YIrP (P-6m2)

This crystal was built from YPtP (P-6m2) by replacing Pt by Ir.

We optimised the atoms and lattice with plane-wave r2SCAN in VASP, keeping the symmetry. We then ran RPA@r2SCAN (VASP) on the result. For comparison we relaxed it with the hybrid HSE06 (VASP) and PBEsol (VASP).

Computing times, on virtual CPUs of a shared Intel Xeon server
Method | k-points | One run
r2SCAN (VASP) | 10×10×9 | not given
r2SCAN (GPAW) | 10×10×9 | 1.8 min on 2 CPUs
PBEsol (VASP) | 10×10×9 | not given
LAK (VASP) | 10×10×9 | not given
HSE06 (VASP) | 8×8×8 | not given
RPA@r2SCAN (VASP) | n/a | not given
One run is the wall time to compute the 3-atom cell from scratch, at fixed geometry with those k-points, plus any analysis of its bands, orbitals and charges, which differs between methods. HSE06 (VASP) takes its exact exchange from every second k-point along each axis. The RPA's time for a cell covers about twenty starts of its program, on the primitive cell and several k-meshes, which count as one run.

The formation energy's elemental references include orthorhombic P. The RPA's numerical error is about 5 meV per atom in a crystal with a clear gap and 15 in one without, or at times three times that, so it doesn't resolve smaller differences. HSE06 tends to make a metal's bands too wide and its moments too large, so a GGA is often nearer to measurement. The density of states is a broadened average over interpolated bands, and can be 20% or more from the value at the Fermi level itself.

The crystal is hexagonal (P-6m2). Its primitive cell in extended XYZ format, in Å:
3
Lattice="4.0204 0 0 -2.0102 3.4818 0 0 0 4.0478" pbc="T T T"
P 2.01 1.161 2.024
Y 0 0 0
Ir 0 2.321 2.024

Property | Method and value
Formation energy (eV/atom) | r2SCAN gives −1.312, HSE06 gives −1.336, PBEsol gives −1.180, RPA@r2SCAN gives −1.183
Volume per atom (Å³) | r2SCAN gives 18.89, HSE06 gives 18.74, PBEsol gives 18.38
Bulk modulus (GPa) | r2SCAN gives 147, PBEsol gives 147
Density of states at E_F (states/eV per atom) | r2SCAN gives 0.60, HSE06 gives 0.45, PBEsol gives 0.64
Shear modulus (GPa) | r2SCAN gives 53, PBEsol gives 52
Debye temperature from elasticity (K) | r2SCAN gives 302, PBEsol gives 297
Highest phonon at Γ (cm⁻¹) | PBEsol gives 367

It has no band gap in r2SCAN, and the states at the Fermi level are mainly Ir d and Y d. It has none in HSE06 either. Local-orbital vdW-DF2 in the program SIESTA disagrees on the volume per atom, giving 20.38 Å³.

At 0 K, PBEsol finds no imaginary vibration at the zone centre.